Relaxed structures: Mn3Si2Te6

One point defect at a time was put into Mn3Si2Te6: Te-on-Si antisite; Mn vacancy (site 2 of 2); Te vacancy. The perfect cell has 44 atoms. Its lattice was held, and the atoms relaxed.

A neutral Te-on-Si antisite in Mn3Si2Te6 (P-31c), 44-atom cell, spin-polarized, not the ground state, relaxed in r2SCAN:
44
Lattice="7.0756 0 0 -3.5378 6.1277 0 0 0 28.9182" pbc="T T T"
Te 0 0 1.628
Te -1.451 2.521 1.708
Te 2.08 3.61 1.708
Te -0.629 6.124 1.708
Mn 0 4.085 3.636
Te 1.192 2.105 5.434
Te -2.311 4.043 5.434
Te 1.119 6.107 5.434
Si 0 0 6.112
Mn 3.538 2.043 7.214
Mn 0 4.085 7.272
Si 0 0 8.436
Te 2.439 0.02 9.061
Te 5.839 2.103 9.061
Te 2.335 4.005 9.061
Mn 3.538 2.043 10.866
Te 4.643 0.017 12.661
Te 1.231 2.098 12.661
Te 4.739 4.013 12.661
Si 0 0 13.312
Mn 0 4.085 14.444
Mn 3.538 2.043 14.493
Si 0 0 15.643
Te -1.204 2.117 16.283
Te 2.306 4.026 16.283
Te -1.102 6.112 16.283
Mn 0 4.085 18.07
Te 1.203 2.115 19.877
Te -2.308 4.029 19.877
Te 1.105 6.112 19.877
Si 0 0 20.529
Mn 3.538 2.043 21.647
Mn 0 4.085 21.686
Si 0 0 22.863
Te 2.444 0.009 23.492
Te 5.846 2.112 23.492
Te 2.324 4.007 23.492
Mn 3.538 2.043 25.231
Te 4.704 0.001 27.045
Te 1.186 2.054 27.045
Te -2.352 4.073 27.045
Si 0 0 27.86
Mn 3.538 2.043 28.74
Mn 0 4.085 28.756

A neutral Te-on-Si antisite in Mn3Si2Te6 (P-31c), 44-atom cell, spin-polarized, not the ground state, relaxed in PBEsol:
44
Lattice="6.9042 0 0 -3.4521 5.9792 0 0 0 26.6457" pbc="T T T"
Te -1.488 2.606 1.292
Te 1.939 3.388 1.292
Te -0.451 5.965 1.292
Te 0 0 1.774
Mn 0 3.986 3.173
Te 4.439 0.008 4.893
Te 1.239 2.131 4.893
Te 4.678 3.84 4.893
Si 0 0 5.481
Mn 0 3.986 6.614
Mn 3.452 1.993 6.719
Si 0 0 7.802
Te -1.205 2.146 8.396
Te 2.196 3.862 8.396
Te -0.991 5.95 8.396
Mn 3.452 1.993 10.042
Te 1.185 2.164 11.634
Te -2.171 3.871 11.634
Te 0.986 5.923 11.634
Si 0 0 12.21
Mn 3.452 1.993 13.272
Mn 0 3.986 13.471
Si 0 0 14.529
Te 2.464 0.054 15.111
Te 5.625 2.107 15.111
Te 2.267 3.818 15.111
Mn 0 3.986 16.696
Te 4.444 0.035 18.336
Te 1.26 2.113 18.336
Te 4.652 3.831 18.336
Si 0 0 18.941
Mn 0 3.986 19.991
Mn 3.452 1.993 20.127
Si 0 0 21.262
Te -1.229 2.16 21.789
Te 2.196 3.835 21.789
Te -0.967 5.963 21.789
Mn 3.452 1.993 23.462
Te 1.093 2.084 24.843
Te -2.194 3.99 24.843
Te 1.101 5.884 24.843
Si 0 0 25.838
Mn 3.452 1.993 26.189
Mn 0 3.986 26.373

A neutral Mn vacancy (site 2 of 2) in Mn3Si2Te6 (P-31c), 44-atom cell, spin-polarized, not the ground state, relaxed in r2SCAN:
43
Lattice="7.0756 0 0 -3.5378 6.1277 0 0 0 28.9182" pbc="T T T"
Mn 3.538 2.043 0.089
Si 0 0 1.177
Te 2.386 0.213 1.949
Te 5.698 1.959 1.949
Te 2.53 3.955 1.949
Mn 0 4.085 3.181
Te 1.148 2.157 5.347
Te -2.244 4.055 5.347
Te 1.096 6.044 5.347
Si 0 0 5.986
Mn 3.538 2.043 7.044
Mn 0 4.085 7.174
Si 0 0 8.316
Te 2.442 0.041 8.955
Te 5.82 2.094 8.955
Te 2.352 3.993 8.955
Mn 3.538 2.043 10.771
Te 4.641 0.028 12.618
Te 1.242 2.095 12.618
Te 4.731 4.005 12.618
Si 0 0 13.269
Mn 0 4.085 14.403
Mn 3.538 2.043 14.466
Si 0 0 15.602
Te -1.191 2.124 16.253
Te 2.294 4.034 16.253
Te -1.103 6.097 16.253
Mn 0 4.085 18.105
Te 1.198 2.126 19.915
Te -2.296 4.027 19.915
Te 1.098 6.103 19.915
Si 0 0 20.553
Mn 3.538 2.043 21.736
Mn 0 4.085 21.785
Si 0 0 22.885
Te 2.433 0.022 23.547
Te 5.84 2.096 23.547
Te 2.34 4.009 23.547
Mn 3.538 2.043 25.474
Te 4.599 0.078 27.218
Te 1.306 2.105 27.218
Te 4.708 3.944 27.218
Si 0 0 27.757

A neutral Mn vacancy (site 2 of 2) in Mn3Si2Te6 (P-31c), 44-atom cell, spin-polarized, not the ground state, relaxed in PBEsol:
43
Lattice="6.9042 0 0 -3.4521 5.9792 0 0 0 26.6457" pbc="T T T"
Si 0 0 1.064
Te 2.427 0.149 1.722
Te 5.562 2.028 1.722
Te 2.367 3.803 1.722
Mn 0 3.986 3.035
Te 1.214 2.161 4.867
Te -2.187 3.847 4.867
Te 0.973 5.95 4.867
Si 0 0 5.424
Mn 3.452 1.993 6.626
Mn 0 3.986 6.587
Si 0 0 7.749
Te -1.228 2.143 8.333
Te 2.211 3.844 8.333
Te -0.982 5.972 8.333
Mn 3.452 1.993 10.024
Te 1.183 2.164 11.605
Te -2.169 3.873 11.605
Te 0.987 5.922 11.605
Si 0 0 12.185
Mn 3.452 1.993 13.253
Mn 0 3.986 13.448
Si 0 0 14.505
Te 2.465 0.049 15.088
Te 5.629 2.11 15.088
Te 2.262 3.82 15.088
Mn 0 3.986 16.698
Te 4.439 0.047 18.315
Te 1.273 2.112 18.315
Te 4.644 3.821 18.315
Si 0 0 18.9
Mn 0 3.986 19.951
Mn 3.452 1.993 20.149
Si 0 0 21.22
Te -1.19 2.173 21.778
Te 2.165 3.863 21.778
Te -0.976 5.923 21.778
Mn 3.452 1.993 23.356
Te 4.402 0.021 24.946
Te 1.269 2.156 24.946
Te 4.685 3.802 24.946
Si 0 0 25.389
Mn 3.452 1.993 26.584

A neutral Te vacancy in Mn3Si2Te6 (P-31c), 44-atom cell, spin-polarized, not the ground state, relaxed in r2SCAN:
43
Lattice="7.0756 0 0 -3.5378 6.1277 0 0 0 28.9182" pbc="T T T"
Mn 3.556 2.054 0.045
Si 0.015 0.012 1.185
Te -1.179 2.136 1.827
Te 2.323 4.04 1.834
Te -1.085 6.117 1.826
Mn 0.024 4.117 3.645
Te 4.865 0.03 5.398
Te 1.272 2.099 5.38
Te -2.092 4.051 5.599
Si 0.16 0.021 6.333
Mn 3.511 2.006 7.032
Mn 0.327 4.232 7.2
Si -0.02 0.348 8.664
Te 2.631 3.976 8.913
Te 2.583 0.023 8.973
Mn 3.243 2.023 10.851
Te 1.097 2.065 12.646
Te 4.654 3.952 12.589
Te 1.022 6.114 12.577
Si 3.442 6.06 13.255
Mn 3.469 1.994 14.446
Mn -0.098 4.077 14.402
Si 3.456 6.08 15.587
Te 5.799 2.073 16.238
Te 2.221 3.984 16.231
Te -1.185 6.07 16.241
Mn -0.057 4.047 18.053
Te 1.16 2.093 19.86
Te 4.734 4.003 19.867
Te 1.066 6.078 19.863
Si 3.5 6.103 20.511
Mn 3.504 2.016 21.652
Mn -0.031 4.064 21.708
Si 3.511 6.104 22.843
Te 2.406 0.003 23.493
Te 5.813 2.075 23.488
Te 2.313 3.987 23.495
Mn 3.529 2.034 25.311
Te 4.652 0.025 27.123
Te 1.245 2.101 27.121
Te 4.745 4.013 27.113
Si 0.012 0.002 27.77
Mn 0.013 4.091 28.906

A neutral Te vacancy in Mn3Si2Te6 (P-31c), 44-atom cell, spin-polarized, not the ground state, relaxed in PBEsol:
43
Lattice="6.9042 0 0 -3.4521 5.9792 0 0 0 26.6457" pbc="T T T"
Mn 3.422 2.041 0.146
Mn -0.032 4.026 0.242
Si 6.857 0.049 1.348
Te 2.416 0.05 1.947
Te 5.622 2.194 1.928
Te 2.19 3.893 1.96
Mn -0.071 4.06 3.674
Te 4.505 0.248 5.018
Te 1.211 2.116 5.084
Te 4.627 3.9 5.348
Si 6.83 0.127 6.064
Mn 0.13 4.189 6.53
Mn 3.324 2.002 6.796
Te 2.22 3.937 8.312
Te -1.065 5.941 8.281
Si 6.622 0.453 8.383
Mn 3.453 1.957 9.666
Te -2.102 3.71 11.26
Te 1.011 5.88 11.32
Te 1.274 2.056 11.356
Si 3.507 5.852 11.792
Mn 3.531 1.909 13.007
Mn 0.067 3.875 13.135
Si 3.51 5.859 14.13
Te 5.717 1.99 14.808
Te 2.32 3.736 14.819
Te -0.946 5.901 14.786
Mn 0.037 3.902 16.483
Te 1.283 2.056 18.166
Te 4.676 3.774 18.159
Te 1.009 5.951 18.157
Si 3.468 5.922 18.761
Mn 0.012 3.94 19.863
Mn 3.471 1.949 19.991
Si 3.467 5.945 21.088
Te -1.191 2.11 21.7
Te 2.201 3.834 21.687
Te -0.981 5.919 21.699
Mn 3.443 1.994 23.377
Te 4.41 0.007 25.088
Te 1.194 2.178 25.077
Te -2.228 3.89 25.066
Si 6.88 0.036 25.667
